Relaxed structures: La2PtAlSi2

Films of La2PtAlSi2 with (100) faces were cut to different thicknesses. Each has the bulk's composition, and bare surfaces. Indices refer to the conventional cell of the ordered crystal (Imm2). On the tetragonal axes of the simpler crystal in which Al and Pt aren't told apart, (100) is of the type {100}. The in-plane lattice was held at the bulk's, and all atoms relaxed.

The (100) surface of La2PtAlSi2 (Imm2), 4.3 Å film, relaxed in PBE (Quantum ESPRESSO):
12
Lattice="14.9019 0 0 0 4.309 0 0 0 15.1266" pbc="T T F"
La 2.206 2.154 6.017
La 12.432 0 6.295
Al 4.768 0 6.387
Si 10.35 2.154 7.065
Pt 0.562 0 7.31
Si 14.387 2.154 7.497
Si 6.936 0 7.629
Pt 8.013 2.154 7.817
Si 2.899 0 8.062
Al 12.219 2.154 8.74
La 4.982 2.154 8.831
La 9.657 0 9.109

The (100) surface of La2PtAlSi2 (Imm2), 6.4 Å film, relaxed in PBE (Quantum ESPRESSO):
18
Lattice="14.9019 0 0 0 4.309 0 0 0 17.2532" pbc="T T F"
Al 4.403 0 6.317
Si 10.523 2.154 6.438
La 12.807 0 6.585
Pt 8.092 2.154 6.565
Si 6.943 0 6.689
La 1.907 2.154 6.767
Pt 0.65 0 8.627
Si 3.211 0 8.627
La 9.338 0 8.627
La 5.681 2.154 8.627
Al 11.707 2.154 8.627
Si 14.181 2.154 8.627
La 1.907 2.154 10.486
Si 6.943 0 10.564
La 12.807 0 10.669
Pt 8.092 2.154 10.688
Si 10.523 2.154 10.815
Al 4.403 0 10.937

The (100) surface of La2PtAlSi2 (Imm2), 8.5 Å film, relaxed in PBE (Quantum ESPRESSO):
24
Lattice="14.9019 0 0 0 4.309 0 0 0 19.3798" pbc="T T F"
Al 4.461 0 6.253
Si 6.995 0 6.63
La 12.667 0 6.575
La 1.995 2.154 6.56
Pt 8.047 2.154 6.666
Si 10.448 2.154 6.661
Pt 0.605 0 8.241
Si 3.147 0 8.438
Si 14.259 2.154 8.375
La 5.727 2.154 8.62
Al 11.763 2.154 8.722
La 9.298 0 8.826
La 1.847 2.154 10.554
Al 4.312 0 10.658
La 13.178 0 10.76
Si 10.598 2.154 10.942
Si 6.808 0 11.004
Pt 8.056 2.154 11.139
Pt 0.596 0 12.714
Si 2.997 0 12.718
Si 14.446 2.154 12.75
La 9.446 0 12.82
La 5.216 2.154 12.805
Al 11.912 2.154 13.126
